Crystal record: LuCo (Cmcm)

LuCo was modelled from YCo (Cmcm) by replacing Y by Lu.

Method
The geometry is from r2SCAN (VASP, 500 eV cutoff) under symmetry constraints. Values from PBEsol (VASP) and the machine-learned potential MACE-MPA-0 follow a separate relaxation.

Computing times, on virtual CPUs of a shared Intel Xeon server
Method | k-points | One run
r2SCAN (VASP) | 10×10×9 | not given
r2SCAN (GPAW) | 10×10×9 | 3.7 min on 8 CPUs
PBEsol (VASP) | 10×10×9 | not given
MVS (VASP) | 10×10×9 | not given
HSE06 (VASP) | 5×5×5 | not given
MACE-MPA-0 | n/a | under 1 s on 1 CPU
PBEsol+DMFT (w2dynamics) | 10×12×12 | not given
One run is the wall time to compute the 4-atom cell from scratch, at fixed geometry with those k-points, plus any analysis of its bands, orbitals and charges, which differs between methods. DMFT's k-points and times are for primitive cells, which can have fewer atoms, and one run covers its bands and all the iterations of its loop.

The properties listed below are for a state with no moment on Co. The Fermi velocity is from interpolated bands, which at times puts it 10 to 20% too low. The density of states is a broadened average over interpolated bands, and can be 20% or more from the value at the Fermi level itself.

Properties
Property | r2SCAN | PBEsol | MACE-MPA-0
Formation energy (eV/atom) | −0.119 | −0.248 | −0.262
Volume per atom (Å³) | 18.44 | 17.80 | 18.82
Bulk modulus (GPa) | n/a | n/a | 79
Density of states at E_F (states/eV per atom) | 0.90 | 0.90 | n/a
Mean Fermi velocity (10⁵ m/s) | 1.9 | 1.8 | n/a

It has no band gap in r2SCAN, and the states at the Fermi level are mainly Co d. Dynamical mean-field theory (PBEsol+DMFT in w2dynamics; U = 7.3 eV and J = 0.88 eV on Co d; no 4f states) describes the paramagnet at 600 K. Such results depend on U and J. The paramagnet is a Fermi liquid. It has a mass enhancement of 1.4 and no large unscreened d moment.

Stability
At 0 K, MACE-MPA-0 finds no imaginary vibration in a supercell of 64 atoms.

Structure
{"space_group": "Cmcm (No. 63)", "abc_angstrom": [3.971, 9.86, 3.768], "angles": [90, 90, 90], "sites": [["Co", "4c", 0, 0.5572, 0.25], ["Lu", "4c", 0, 0.1457, 0.75]]}